Cu2CdSnSeS3 (Cm)

This crystal was modelled from Cu2CdSnSe4 (I-42m) by replacing 75% of the Se by S in an ordered pattern.

We optimised the atoms and lattice with plane-wave r2SCAN in our DFT code, keeping the symmetry. For comparison we relaxed it with the hybrid HSE06 (our DFT code), PBEsol (our DFT code) and the machine-learned potential MACE-MPA-0.

Computing times, on virtual CPUs of a shared AMD EPYC server
Method | k-points | One run
r2SCAN (our DFT code) | 6×6×6 | 2.8 min on 1 CPU
PBEsol (our DFT code) | 6×6×6 | 1.7 min on 1 CPU
mTASK (VASP) | 6×6×6 | not given
r2SCAN+D3(BJ)+SOC (our DFT code) | 6×6×6 | 2 min on 4 CPUs
HSE06 (our DFT code) | 3×3×3 | 90 s on 1 CPU
MACE-MPA-0 | n/a | under 1 s on 1 CPU
One run is the wall time to compute the 8-atom cell from scratch, at fixed geometry with those k-points, plus any analysis of its bands, orbitals and charges, which differs between methods. Semilocal runs correct the energies, forces and stresses of HSE06 (our DFT code) for a coarse k-mesh, and a single run's time leaves them out.

The formation energy's elemental references include the S8 molecule. The HSE06 k-mesh is coarse, which can put its gap about 0.1 eV off.

Property | r2SCAN | HSE06 | PBEsol | MACE-MPA-0
Band gap (eV) | 0.23 | 1.08 | 0.02 | n/a
Formation energy (eV/atom) | −0.521 | −0.532 | −0.418 | −0.409
Volume per atom (Å³) | 21.99 | 22.31 | 21.47 | 22.62
Bulk modulus (GPa) | n/a | n/a | 72 | 57
Harmonic-mean electron mass (m_e) | n/a | 0.136 | n/a | n/a
Harmonic-mean hole mass (m_e) | n/a | 0.33 | n/a | n/a
Shear modulus (GPa) | n/a | n/a | 24 | 20
Debye temperature from elasticity (K) | n/a | n/a | 261 | 241

The r2SCAN gap is so narrow that the bands may be crossed or inverted.

At 0 K, r2SCAN finds no imaginary vibration at the zone centre.

The crystal is monoclinic, Cm (No. 8), with a = 7.983 Å, b = 7.986 Å, c = 6.790 Å, β = 125.7°. Its sites are Cu 4b (0.006, 0.265, 0.511); S 2a (0.392, 0, 0.273), 4b (0.359, 0.240, 0.719); Se 2a (0.886, 0, 0.284); Cd 2a (0.999, 0, 0.989); Sn 2a (0.493, 0, 0.995). Cd has 3 S at 2.55 and 1 Se at 2.64 Å; Cu has 3 S at 2.29 to 2.31 and 1 Se at 2.46 Å; Sn has 3 S at 2.45 and 1 Se at 2.55 Å.